Relaxed structures: Ti2PtNiGe2

In Ti2PtNiGe2, every Ti atom was replaced by Zr or Hf. Each began in the structure of Ti2PtNiGe2, and the atoms and the lattice relaxed within its symmetry.

Ti2PtNiGe2 (R3m), relaxed in HSE06 (our DFT code):
{"group": "R3m", "cell": {"a": 4.083, "c": 20.041}, "sites": [["Ge", "3a", 0, 0, 0.2552], ["Ge", "3a", 0, 0, 0.7459], ["Ni", "3a", 0, 0, 0.3753], ["Pt", "3a", 0, 0, 0.8747], ["Ti", "3a", 0, 0, 0.0033], ["Ti", "3a", 0, 0, 0.4957]]}

Ti2PtNiGe2 (R3m), relaxed in LDA (VASP):
{"group": "R3m", "cell": {"a": 4.041, "c": 19.875}, "sites": [["Ge", "3a", 0, 0, 0.2545], ["Ge", "3a", 0, 0, 0.7441], ["Ni", "3a", 0, 0, 0.6245], ["Pt", "3a", 0, 0, 0.1255], ["Ti", "3a", 0, 0, 0.5049], ["Ti", "3a", 0, 0, 0.9965]]}

Ti2PtNiGe2 (R3m), relaxed in TPSS (VASP):
{"group": "R3m", "cell": {"a": 4.097, "c": 20.157}, "sites": [["Ge", "3a", 0, 0, 0.2558], ["Ge", "3a", 0, 0, 0.7456], ["Ni", "3a", 0, 0, 0.3754], ["Pt", "3a", 0, 0, 0.8745], ["Ti", "3a", 0, 0, 0.0034], ["Ti", "3a", 0, 0, 0.4952]]}

Ti2PtNiGe2 (R3m), relaxed in SCAN+rVV10 (VASP):
{"group": "R3m", "cell": {"a": 4.063, "c": 19.919}, "sites": [["Ge", "3a", 0, 0, 0.2539], ["Ge", "3a", 0, 0, 0.7454], ["Ni", "3a", 0, 0, 0.6248], ["Pt", "3a", 0, 0, 0.1251], ["Ti", "3a", 0, 0, 0.5044], ["Ti", "3a", 0, 0, 0.9965]]}

Ti2PtNiGe2 (R3m), relaxed in CAM-B3LYP (our DFT code):
{"group": "R3m", "cell": {"a": 4.082, "c": 20.026}, "sites": [["Ge", "3a", 0, 0, 0.2541], ["Ge", "3a", 0, 0, 0.7449], ["Ni", "3a", 0, 0, 0.6248], ["Pt", "3a", 0, 0, 0.1252], ["Ti", "3a", 0, 0, 0.5043], ["Ti", "3a", 0, 0, 0.9967]]}

Zr2PtNiGe2 (R3m), relaxed in LDA (VASP):
{"group": "R3m", "cell": {"a": 4.205, "c": 20.618}, "sites": [["Ge", "3a", 0, 0, 0.2534], ["Ge", "3a", 0, 0, 0.7456], ["Ni", "3a", 0, 0, 0.6254], ["Pt", "3a", 0, 0, 0.1247], ["Zr", "3a", 0, 0, 0.5046], ["Zr", "3a", 0, 0, 0.9963]]}

Zr2PtNiGe2 (R3m), relaxed in TPSS (VASP):
{"group": "R3m", "cell": {"a": 4.26, "c": 20.893}, "sites": [["Ge", "3a", 0, 0, 0.2544], ["Ge", "3a", 0, 0, 0.7466], ["Ni", "3a", 0, 0, 0.3745], ["Pt", "3a", 0, 0, 0.8753], ["Zr", "3a", 0, 0, 0.0036], ["Zr", "3a", 0, 0, 0.4956]]}

Zr2PtNiGe2 (R3m), relaxed in SCAN+rVV10 (VASP):
{"group": "R3m", "cell": {"a": 4.227, "c": 20.7}, "sites": [["Ge", "3a", 0, 0, 0.2528], ["Ge", "3a", 0, 0, 0.7466], ["Ni", "3a", 0, 0, 0.6255], ["Pt", "3a", 0, 0, 0.1245], ["Zr", "3a", 0, 0, 0.5041], ["Zr", "3a", 0, 0, 0.9964]]}

Zr2PtNiGe2 (R3m), relaxed in CAM-B3LYP (our DFT code):
{"group": "R3m", "cell": {"a": 4.257, "c": 20.848}, "sites": [["Ge", "3a", 0, 0, 0.253], ["Ge", "3a", 0, 0, 0.7463], ["Ni", "3a", 0, 0, 0.6255], ["Pt", "3a", 0, 0, 0.1245], ["Zr", "3a", 0, 0, 0.5041], ["Zr", "3a", 0, 0, 0.9965]]}

Hf2PtNiGe2 (R3m), relaxed in HSE06 (our DFT code):
{"group": "R3m", "cell": {"a": 4.234, "c": 20.739}, "sites": [["Ge", "3a", 0, 0, 0.2533], ["Ge", "3a", 0, 0, 0.7459], ["Hf", "3a", 0, 0, 0.504], ["Hf", "3a", 0, 0, 0.9966], ["Ni", "3a", 0, 0, 0.6256], ["Pt", "3a", 0, 0, 0.1246]]}

Hf2PtNiGe2 (R3m), relaxed in LDA (VASP):
{"group": "R3m", "cell": {"a": 4.178, "c": 20.489}, "sites": [["Ge", "3a", 0, 0, 0.2548], ["Ge", "3a", 0, 0, 0.7462], ["Hf", "3a", 0, 0, 0.0036], ["Hf", "3a", 0, 0, 0.4955], ["Ni", "3a", 0, 0, 0.3746], ["Pt", "3a", 0, 0, 0.8753]]}

Hf2PtNiGe2 (R3m), relaxed in TPSS (VASP):
{"group": "R3m", "cell": {"a": 4.234, "c": 20.766}, "sites": [["Ge", "3a", 0, 0, 0.2537], ["Ge", "3a", 0, 0, 0.7453], ["Hf", "3a", 0, 0, 0.5043], ["Hf", "3a", 0, 0, 0.9966], ["Ni", "3a", 0, 0, 0.6255], ["Pt", "3a", 0, 0, 0.1247]]}

Hf2PtNiGe2 (R3m), relaxed in SCAN+rVV10 (VASP):
{"group": "R3m", "cell": {"a": 4.187, "c": 20.509}, "sites": [["Ge", "3a", 0, 0, 0.2538], ["Ge", "3a", 0, 0, 0.7468], ["Hf", "3a", 0, 0, 0.0034], ["Hf", "3a", 0, 0, 0.496], ["Ni", "3a", 0, 0, 0.3745], ["Pt", "3a", 0, 0, 0.8754]]}

Hf2PtNiGe2 (R3m), relaxed in CAM-B3LYP (our DFT code):
{"group": "R3m", "cell": {"a": 4.24, "c": 20.767}, "sites": [["Ge", "3a", 0, 0, 0.2533], ["Ge", "3a", 0, 0, 0.746], ["Hf", "3a", 0, 0, 0.504], ["Hf", "3a", 0, 0, 0.9966], ["Ni", "3a", 0, 0, 0.6255], ["Pt", "3a", 0, 0, 0.1246]]}

Hf2PtNiGe2 (R3m), held on the lattice of Ti2PtNiGe2, relaxed in HSE06 (our DFT code):
{"group": "R3m", "cell": {"a": 4.083, "c": 20.041}, "sites": [["Ge", "3a", 0, 0, 0.2535], ["Ge", "3a", 0, 0, 0.7455], ["Hf", "3a", 0, 0, 0.505], ["Hf", "3a", 0, 0, 0.9959], ["Ni", "3a", 0, 0, 0.6256], ["Pt", "3a", 0, 0, 0.1245]]}

Hf2PtNiGe2 (R3m), held on the lattice of Ti2PtNiGe2, relaxed in LDA (VASP):
{"group": "R3m", "cell": {"a": 4.041, "c": 19.875}, "sites": [["Ge", "3a", 0, 0, 0.2552], ["Ge", "3a", 0, 0, 0.7461], ["Hf", "3a", 0, 0, 0.0042], ["Hf", "3a", 0, 0, 0.4946], ["Ni", "3a", 0, 0, 0.3745], ["Pt", "3a", 0, 0, 0.8754]]}

Hf2PtNiGe2 (R3m), held on the lattice of Ti2PtNiGe2, relaxed in TPSS (VASP):
{"group": "R3m", "cell": {"a": 4.097, "c": 20.157}, "sites": [["Ge", "3a", 0, 0, 0.2538], ["Ge", "3a", 0, 0, 0.7449], ["Hf", "3a", 0, 0, 0.5052], ["Hf", "3a", 0, 0, 0.996], ["Ni", "3a", 0, 0, 0.6255], ["Pt", "3a", 0, 0, 0.1246]]}

Hf2PtNiGe2 (R3m), held on the lattice of Ti2PtNiGe2, relaxed in SCAN+rVV10 (VASP):
{"group": "R3m", "cell": {"a": 4.062, "c": 19.92}, "sites": [["Ge", "3a", 0, 0, 0.2535], ["Ge", "3a", 0, 0, 0.7456], ["Hf", "3a", 0, 0, 0.5048], ["Hf", "3a", 0, 0, 0.9959], ["Ni", "3a", 0, 0, 0.6257], ["Pt", "3a", 0, 0, 0.1245]]}

Hf2PtNiGe2 (R3m), held on the lattice of Ti2PtNiGe2, relaxed in CAM-B3LYP (our DFT code):
{"group": "R3m", "cell": {"a": 4.082, "c": 20.026}, "sites": [["Ge", "3a", 0, 0, 0.2544], ["Ge", "3a", 0, 0, 0.7465], ["Hf", "3a", 0, 0, 0.0041], ["Hf", "3a", 0, 0, 0.495], ["Ni", "3a", 0, 0, 0.3744], ["Pt", "3a", 0, 0, 0.8755]]}
